Relaxed structures: Th3In5

In Th3In5, one In atom in 20 (site 2 of 3) was replaced by Cd, Hg or Pb. All runs used one cell of 32 atoms, in which the atoms and the lattice relaxed.

Cd substituting for In (site 2 of 3) in Th3In5 (Cmcm), 1 in 20, relaxed in r2SCAN:
32
Lattice="0 8.2794 -0.0099 -10.3158 0 0 5.1579 -4.1522 10.3998" pbc="T T T"
Th -7.276 4.133 -0.005
Th -3.04 4.133 -0.005
In -5.158 1.582 0.544
In 0 5.726 0.523
In 0 -0.17 2.597
In -7.309 1.781 2.6
In -3.007 1.781 2.6
Th 0 3.027 2.586
In -5.158 3.979 2.61
In -8.16 5.919 2.596
In -2.156 5.919 2.596
Th -5.158 7.164 2.606
In -5.158 1.563 4.67
In 0 5.719 4.662
Th -2.118 -0.003 5.193
Th 2.118 -0.003 5.193
Th -7.286 4.135 5.194
Th -3.029 4.135 5.194
Cd -5.158 -1.602 5.734
In 0 2.553 5.725
Th 0 -3.04 7.812
In -3.012 -1.785 7.778
In 3.012 -1.785 7.778
In 0 0.153 7.794
Th -5.158 1.095 7.791
In -2.15 2.352 7.794
In 2.15 2.352 7.794
In -5.158 4.298 7.777
In -5.158 -1.604 9.848
In 0 2.544 9.873
Th -3.035 -4.149 10.397
Th 3.035 -4.149 10.397

Cd substituting for In (site 2 of 3) in Th3In5 (Cmcm), 1 in 20, relaxed in PBEsol:
32
Lattice="0 8.1925 -0.0093 -10.167 0 0 5.0835 -4.1081 10.2745" pbc="T T T"
Th -8.046 0.003 -0.001
Th -2.121 0.003 -0.001
In -5.083 1.603 0.523
In 0 5.704 0.503
Th -5.083 -1.032 2.588
In 0 -0.102 2.567
In -7.222 1.786 2.569
In -2.945 1.786 2.569
Th 0 3.07 2.559
In -5.083 4.003 2.577
In -8.024 5.878 2.562
In -2.142 5.878 2.562
In -5.083 1.592 4.626
In 0 5.701 4.62
Th -2.12 -0.003 5.13
Th 2.12 -0.003 5.13
Th -7.208 4.095 5.131
Th -2.959 4.095 5.131
In 0 2.483 5.644
Cd -5.083 -1.622 5.657
Th 0 -3.08 7.715
In -2.953 -1.79 7.685
In 2.953 -1.79 7.685
In 0 0.087 7.698
Th -5.083 1.007 7.696
In -2.14 2.305 7.7
In 2.14 2.305 7.7
In -5.083 4.186 7.685
In -5.083 -1.624 9.748
In 0 2.479 9.766
Th -2.116 -0.018 10.268
Th 2.116 -0.018 10.268

Hg substituting for In (site 2 of 3) in Th3In5 (Cmcm), 1 in 20, relaxed in r2SCAN:
32
Lattice="0 8.2785 -0.0129 -10.3074 0 0 5.1537 -4.1555 10.4" pbc="T T T"
Th -8.184 0 0.007
Th -2.124 0 0.007
In -5.154 1.58 0.545
In 0 5.722 0.508
In 0 -0.168 2.603
In -7.307 1.784 2.601
In -3 1.784 2.601
Th 0 3.028 2.589
In -5.154 3.979 2.593
In -8.158 5.916 2.588
In -2.149 5.916 2.588
Th -5.154 7.168 2.629
In -5.154 1.607 4.66
In 0 5.72 4.661
Th -2.125 -0.006 5.196
Th 2.125 -0.006 5.196
Th -7.276 4.151 5.196
Th -3.031 4.151 5.196
Hg -5.154 -1.618 5.689
In 0 2.549 5.723
Th 0 -3.044 7.811
In -3.015 -1.797 7.788
In 3.015 -1.797 7.788
In 0 0.151 7.788
Th -5.154 1.065 7.769
In -2.153 2.349 7.79
In 2.153 2.349 7.79
In -5.154 4.273 7.795
In -5.154 -1.611 9.857
In 0 2.538 9.879
Th -2.119 -0.023 10.386
Th 2.119 -0.023 10.386

Hg substituting for In (site 2 of 3) in Th3In5 (Cmcm), 1 in 20, relaxed in PBEsol:
32
Lattice="0 8.1912 -0.0107 -10.1611 0 0 5.0805 -4.1091 10.2745" pbc="T T T"
Th -8.039 0 0.009
Th -2.122 0 0.009
In -5.081 1.599 0.524
In 0 5.7 0.488
Th -5.081 -1.03 2.612
In 0 -0.1 2.574
In -7.222 1.788 2.571
In -2.939 1.788 2.571
Th 0 3.071 2.561
In -5.081 3.999 2.56
In -8.026 5.875 2.555
In -2.135 5.875 2.555
In -5.081 1.629 4.618
In 0 5.702 4.619
Th -2.127 -0.007 5.133
Th 2.127 -0.007 5.133
Th -7.198 4.112 5.133
Th -2.964 4.112 5.133
Hg -5.081 -1.628 5.624
In 0 2.481 5.641
Th 0 -3.082 7.714
In -2.953 -1.8 7.696
In 2.953 -1.8 7.696
In 0 0.087 7.692
Th -5.081 0.983 7.676
In -2.142 2.305 7.697
In 2.142 2.305 7.697
In -5.081 4.165 7.703
In -5.081 -1.629 9.756
In 0 2.476 9.773
Th -2.117 -0.021 10.261
Th 2.117 -0.021 10.261

Pb substituting for In (site 2 of 3) in Th3In5 (Cmcm), 1 in 20, relaxed in r2SCAN:
32
Lattice="0 8.2941 -0.0017 -10.3226 0 0 5.1613 -4.1491 10.4126" pbc="T T T"
Th -8.196 8.287 0.007
Th -2.127 8.287 0.007
In -5.161 1.603 0.523
In 0 5.734 0.534
In 0 -0.166 2.605
In -7.316 1.79 2.599
In -3.007 1.79 2.599
Th 0 3.036 2.609
In -5.161 3.988 2.596
In -8.169 5.933 2.606
In -2.154 5.933 2.606
Th -5.161 7.2 2.565
In -5.161 1.641 4.649
In 0 5.742 4.661
Th -2.12 0.005 5.209
Th 2.12 0.005 5.209
Th -7.301 4.137 5.213
Th -3.021 4.137 5.213
Pb -5.161 -1.573 5.713
In 0 2.546 5.744
Th 0 -3.049 7.794
In -2.981 -1.81 7.845
In 2.981 -1.81 7.845
In 0 0.16 7.813
Th -5.161 1.097 7.8
In -2.156 2.349 7.809
In 2.156 2.349 7.809
In -5.161 4.29 7.833
In -5.161 -1.591 9.884
In 0 2.552 9.856
Th -2.131 0.009 10.408
Th 2.131 0.009 10.408

Pb substituting for In (site 2 of 3) in Th3In5 (Cmcm), 1 in 20, relaxed in PBEsol:
32
Lattice="0 8.2115 0.0004 -10.1815 0 0 5.0907 -4.1053 10.2768" pbc="T T T"
Th -7.223 4.117 0
Th -2.958 4.117 0
Th -8.053 8.205 0.008
Th -2.128 8.205 0.008
In -5.091 1.63 0.502
In 0 5.72 0.516
Th -5.091 -1.007 2.531
In 0 -0.093 2.57
In -7.236 1.799 2.566
In -2.946 1.799 2.566
Th 0 3.084 2.575
In -5.091 4.015 2.563
In -8.038 5.903 2.574
In -2.144 5.903 2.574
In -5.091 1.657 4.606
In 0 5.729 4.616
Th -2.122 0.006 5.142
Th 2.122 0.006 5.142
Th -7.231 4.097 5.145
Th -2.951 4.097 5.145
Pb -5.091 -1.604 5.625
In 0 2.48 5.657
In -2.919 -1.811 7.742
In 2.919 -1.811 7.742
In 0 0.09 7.713
Th -5.091 1.016 7.702
In -2.147 2.302 7.709
In 2.147 2.302 7.709
In -5.091 4.182 7.733
Th 0 5.118 7.694
In 0 2.485 9.742
In -5.091 -1.616 9.768
